Relaxed structures: BaSrHfS4

Biaxial strain was applied to BaSrHfS4 in the (001) plane. Positive strain is tensile. Indices refer to the conventional cell of the ordered crystal (Cmmm). On the tetragonal axes of the simpler crystal in which Sr and Ba aren't told apart, (001) is of the type {110}. The atoms and the rest of the lattice relaxed, so that the only stress is the imposed one.

BaSrHfS4 (Cmmm), unstable to distortion according to a learned potential, relaxed in r2SCAN+SOC:
{"group": "Cmmm", "cell": {"a": 6.956, "b": 15.459, "c": 6.957}, "sites": [["Ba", "4j", 0, 0.358, 0.5], ["Hf", "2b", 0, 0.5, 0], ["Hf", "2d", 0, 0, 0.5], ["S", "4i", 0, 0.3333, 0], ["S", "4j", 0, 0.1634, 0.5], ["S", "8o", 0.2465, 0, 0.2457], ["Sr", "4i", 0, 0.1415, 0]]}

BaSrHfS4 (Cmmm), -0.5% biaxial strain in the (001) plane, relaxed in HSE06:
{"group": "Cmmm", "cell": {"a": 6.931, "b": 15.329, "c": 6.996}, "sites": [["Ba", "4j", 0, 0.3585, 0.5], ["Hf", "2b", 0, 0.5, 0], ["Hf", "2d", 0, 0, 0.5], ["S", "4i", 0, 0.3329, 0], ["S", "4j", 0, 0.1639, 0.5], ["S", "8o", 0.2464, 0, 0.2457], ["Sr", "4i", 0, 0.1413, 0]]}

BaSrHfS4 (Cmmm), -0.5% biaxial strain in the (001) plane, relaxed in PBEsol:
{"group": "Cmmm", "cell": {"a": 6.861, "b": 15.163, "c": 6.926}, "sites": [["Ba", "4j", 0, 0.3594, 0.5], ["Hf", "2b", 0, 0.5, 0], ["Hf", "2d", 0, 0, 0.5], ["S", "4i", 0, 0.332, 0], ["S", "4j", 0, 0.165, 0.5], ["S", "8o", 0.2464, 0, 0.2458], ["Sr", "4i", 0, 0.1407, 0]]}

BaSrHfS4 (Cmmm), -0.5% biaxial strain in the (001) plane, relaxed in r2SCAN:
{"group": "Cmmm", "cell": {"a": 6.924, "b": 15.383, "c": 6.989}, "sites": [["Ba", "4j", 0, 0.3583, 0.5], ["Hf", "2b", 0, 0.5, 0], ["Hf", "2d", 0, 0, 0.5], ["S", "4i", 0, 0.3329, 0], ["S", "4j", 0, 0.1638, 0.5], ["S", "8o", 0.2463, 0, 0.2456], ["Sr", "4i", 0, 0.1413, 0]]}

BaSrHfS4 (Cmmm), -0.5% biaxial strain in the (001) plane, relaxed in r2SCAN+SOC:
{"group": "Cmmm", "cell": {"a": 6.922, "b": 15.381, "c": 6.986}, "sites": [["Ba", "4j", 0, 0.3583, 0.5], ["Hf", "2b", 0, 0.5, 0], ["Hf", "2d", 0, 0, 0.5], ["S", "4i", 0, 0.3329, 0], ["S", "4j", 0, 0.1638, 0.5], ["S", "8o", 0.2463, 0, 0.2456], ["Sr", "4i", 0, 0.1413, 0]]}

BaSrHfS4 (Cmmm), +0.5% biaxial strain in the (001) plane, relaxed in HSE06:
{"group": "Cmmm", "cell": {"a": 7.001, "b": 15.483, "c": 6.938}, "sites": [["Ba", "4j", 0, 0.1421, 0.5], ["Hf", "2a", 0, 0, 0], ["Hf", "2c", 0, 0.5, 0.5], ["S", "4i", 0, 0.1663, 0], ["S", "4j", 0, 0.3368, 0.5], ["S", "8o", 0.2467, 0.5, 0.2459], ["Sr", "4i", 0, 0.3583, 0]]}

BaSrHfS4 (Cmmm), +0.5% biaxial strain in the (001) plane, relaxed in PBEsol:
{"group": "Cmmm", "cell": {"a": 6.929, "b": 15.315, "c": 6.866}, "sites": [["Ba", "4j", 0, 0.1412, 0.5], ["Hf", "2a", 0, 0, 0], ["Hf", "2c", 0, 0.5, 0.5], ["S", "4i", 0, 0.1672, 0], ["S", "4j", 0, 0.3358, 0.5], ["S", "8o", 0.2466, 0.5, 0.246], ["Sr", "4i", 0, 0.3588, 0]]}

BaSrHfS4 (Cmmm), +0.5% biaxial strain in the (001) plane, relaxed in r2SCAN:
{"group": "Cmmm", "cell": {"a": 6.994, "b": 15.538, "c": 6.932}, "sites": [["Ba", "4j", 0, 0.1423, 0.5], ["Hf", "2a", 0, 0, 0], ["Hf", "2c", 0, 0.5, 0.5], ["S", "4i", 0, 0.1664, 0], ["S", "4j", 0, 0.3369, 0.5], ["S", "8o", 0.2466, 0.5, 0.2458], ["Sr", "4i", 0, 0.3583, 0]]}

BaSrHfS4 (Cmmm), +0.5% biaxial strain in the (001) plane, relaxed in r2SCAN+SOC:
{"group": "Cmmm", "cell": {"a": 6.991, "b": 15.536, "c": 6.929}, "sites": [["Ba", "4j", 0, 0.1423, 0.5], ["Hf", "2a", 0, 0, 0], ["Hf", "2c", 0, 0.5, 0.5], ["S", "4i", 0, 0.1663, 0], ["S", "4j", 0, 0.337, 0.5], ["S", "8o", 0.2466, 0.5, 0.2459], ["Sr", "4i", 0, 0.3583, 0]]}

BaSrHfS4 (Cmmm), +1% biaxial strain in the (001) plane, relaxed in HSE06:
{"group": "Cmmm", "cell": {"a": 7.035, "b": 15.56, "c": 6.909}, "sites": [["Ba", "4j", 0, 0.1424, 0.5], ["Hf", "2a", 0, 0, 0], ["Hf", "2c", 0, 0.5, 0.5], ["S", "4i", 0, 0.166, 0], ["S", "4j", 0, 0.3371, 0.5], ["S", "8o", 0.2468, 0.5, 0.2461], ["Sr", "4i", 0, 0.3582, 0]]}

BaSrHfS4 (Cmmm), +1% biaxial strain in the (001) plane, relaxed in PBEsol:
{"group": "Cmmm", "cell": {"a": 6.964, "b": 15.392, "c": 6.837}, "sites": [["Ba", "4j", 0, 0.1415, 0.5], ["Hf", "2a", 0, 0, 0], ["Hf", "2c", 0, 0.5, 0.5], ["S", "4i", 0, 0.1668, 0], ["S", "4j", 0, 0.3361, 0.5], ["S", "8o", 0.2468, 0.5, 0.2462], ["Sr", "4i", 0, 0.3586, 0]]}

BaSrHfS4 (Cmmm), +1% biaxial strain in the (001) plane, relaxed in r2SCAN:
{"group": "Cmmm", "cell": {"a": 7.029, "b": 15.615, "c": 6.904}, "sites": [["Ba", "4j", 0, 0.1425, 0.5], ["Hf", "2a", 0, 0, 0], ["Hf", "2c", 0, 0.5, 0.5], ["S", "4i", 0, 0.166, 0], ["S", "4j", 0, 0.3373, 0.5], ["S", "8o", 0.2467, 0.5, 0.246], ["Sr", "4i", 0, 0.3582, 0]]}

BaSrHfS4 (Cmmm), +1% biaxial strain in the (001) plane, relaxed in r2SCAN+SOC:
{"group": "Cmmm", "cell": {"a": 7.026, "b": 15.613, "c": 6.901}, "sites": [["Ba", "4j", 0, 0.1425, 0.5], ["Hf", "2a", 0, 0, 0], ["Hf", "2c", 0, 0.5, 0.5], ["S", "4i", 0, 0.166, 0], ["S", "4j", 0, 0.3373, 0.5], ["S", "8o", 0.2467, 0.5, 0.246], ["Sr", "4i", 0, 0.3582, 0]]}

BaSrHfS4 (Cmmm), +1% biaxial strain in the (001) plane, other dimensions held, relaxed in HSE06:
{"group": "Cmmm", "cell": {"a": 7.035, "b": 15.56, "c": 6.967}, "sites": [["Ba", "4j", 0, 0.1422, 0.5], ["Hf", "2a", 0, 0, 0], ["Hf", "2c", 0, 0.5, 0.5], ["S", "4i", 0, 0.1658, 0], ["S", "4j", 0, 0.3372, 0.5], ["S", "8o", 0.2468, 0.5, 0.246], ["Sr", "4i", 0, 0.3584, 0]]}

BaSrHfS4 (Cmmm), +1% biaxial strain in the (001) plane, other dimensions held, relaxed in PBEsol:
{"group": "Cmmm", "cell": {"a": 6.964, "b": 15.392, "c": 6.896}, "sites": [["Ba", "4j", 0, 0.1413, 0.5], ["Hf", "2a", 0, 0, 0], ["Hf", "2c", 0, 0.5, 0.5], ["S", "4i", 0, 0.1667, 0], ["S", "4j", 0, 0.3362, 0.5], ["S", "8o", 0.2468, 0.5, 0.2461], ["Sr", "4i", 0, 0.3588, 0]]}

BaSrHfS4 (Cmmm), +1% biaxial strain in the (001) plane, other dimensions held, relaxed in r2SCAN:
{"group": "Cmmm", "cell": {"a": 7.029, "b": 15.615, "c": 6.96}, "sites": [["Ba", "4j", 0, 0.1423, 0.5], ["Hf", "2a", 0, 0, 0], ["Hf", "2c", 0, 0.5, 0.5], ["S", "4i", 0, 0.1659, 0], ["S", "4j", 0, 0.3374, 0.5], ["S", "8o", 0.2467, 0.5, 0.2459], ["Sr", "4i", 0, 0.3584, 0]]}

BaSrHfS4 (Cmmm), +1% biaxial strain in the (001) plane, other dimensions held, relaxed in r2SCAN+SOC:
{"group": "Cmmm", "cell": {"a": 7.026, "b": 15.613, "c": 6.957}, "sites": [["Ba", "4j", 0, 0.1423, 0.5], ["Hf", "2a", 0, 0, 0], ["Hf", "2c", 0, 0.5, 0.5], ["S", "4i", 0, 0.1658, 0], ["S", "4j", 0, 0.3374, 0.5], ["S", "8o", 0.2467, 0.5, 0.2459], ["Sr", "4i", 0, 0.3584, 0]]}
